K2OsCl5Br (I4mm)

The starting structure is that of K2OsCl6 (Fm-3m), with 1/6 of the Cl replaced by Br in one ordered arrangement.

We optimised the atoms and lattice with plane-wave PBE in VASP, keeping the symmetry. For comparison we relaxed it with the machine-learned potential SevenNet-l3i5.

Computing times, on virtual CPUs of a shared server
Method | k-points | One run
PBE (VASP) | 6×6×6 | 4.7 min on 2 CPUs
SevenNet-l3i5 | n/a | under 1 s on 1 CPU
One run is the wall time to compute the 9-atom cell from scratch, at fixed geometry with those k-points, plus any analysis of its bands, orbitals and charges, which differs between methods.

The density of states is a broadened average over interpolated bands, and can be 20% or more from the value at the Fermi level itself. PBE often misses the gap of magnetic compounds like this one. The formation energy's elemental references include the Br2 molecule. Bulk K2OsCl5Br was computed with parallel spins. At its relaxed geometry under PBE, one antiparallel start ends about 30 meV per magnetic atom higher, and no other order was tried.

The crystal is tetragonal (I4mm). Its primitive cell in extended XYZ format, in Å:
9
Lattice="3.5514 -3.5514 5.0801 -3.5514 3.5514 5.0801 -3.5514 -3.5514 -5.0801" pbc="T T T"
Cl 1.891 -1.891 5.065
Cl 0 0 7.781
Cl -1.891 -1.891 5.065
Cl -1.891 1.891 5.065
Cl -1.66 -1.66 -0.015
K -3.551 0 2.527
K 0 -3.551 2.527
Br 0 0 2.481
Os 0 0 10.143

Formation energy (eV/atom): PBE gives −1.145, SevenNet-l3i5 gives −1.168
Spin moment per atom (μB): PBE gives 0.22
Volume per atom (Å³): PBE gives 28.48, SevenNet-l3i5 gives 28.74
Density of states at E_F (states/eV per atom): PBE gives 0.62

It has no band gap in PBE, and the states at the Fermi level are mainly Os d.

At 0 K, SevenNet-l3i5 finds it unstable, with imaginary vibration at the zone centre (down to 30i cm⁻¹).